Relaxed structures: MnNiGe

The amount of Au in MnNiGe was varied, by putting it in place of one Ni atom in cells of 36, 18 and 12 atoms. In each cell the atoms and the lattice relaxed.

Au substituting for Ni in MnNiGe (P63/mmc), 8.33% Au, spin-polarized, relaxed in PBE (GPAW):
{"group": "P-62m", "cell": {"a": 7.118, "c": 10.644}, "sites": [["Au", "1a", 0, 0, 0], ["Ge", "2e", 0, 0, 0.2663], ["Ge", "3f", 0, 0.3521, 0], ["Ge", "3g", 0, 0.3339, 0.5], ["Ge", "4h", "1/3", "2/3", 0.2547], ["Mn", "6i", 0, 0.6626, 0.1297], ["Mn", "6i", 0, 0.6648, 0.3768], ["Ni", "1b", 0, 0, 0.5], ["Ni", "2c", "1/3", "2/3", 0], ["Ni", "2d", "1/3", "2/3", 0.5], ["Ni", "6i", 0, 0.3322, 0.2475]]}

Au substituting for Ni in MnNiGe (P63/mmc), 16.7% Au, spin-polarized, relaxed in PBE (GPAW):
{"group": "R32", "cell": {"a": 7.176, "c": 16.088}, "sites": [["Au", "3b", 0, 0, 0.5], ["Ge", "3a", 0, 0, 0], ["Ge", "6c", 0, 0, 0.3231], ["Ge", "9e", 0, 0.3514, 0.5], ["Mn", "18f", 0.0021, 0.6718, 0.9185], ["Ni", "6c", 0, 0, 0.1646], ["Ni", "9d", 0, 0.3354, 0]]}

Au substituting for Ni in MnNiGe (P63/mmc), 25% Au, spin-polarized, relaxed in PBE (GPAW):
12
Lattice="4.0798 0 0 -2.0399 3.5332 0 0 0 11.6557" pbc="T T T"
Ni 2.052 1.169 1.06
Ge 0.013 2.346 1.238
Mn -2.027 3.524 2.603
Au 0.013 2.346 3.972
Ge 2.052 1.169 5.017
Mn -2.027 3.524 6.143
Ni 2.052 1.169 7.426
Ge 0.013 2.346 7.676
Mn -2.027 3.524 8.847
Ni 0.013 2.346 10.145
Ge 2.052 1.169 10.201
Mn -2.027 3.524 11.506
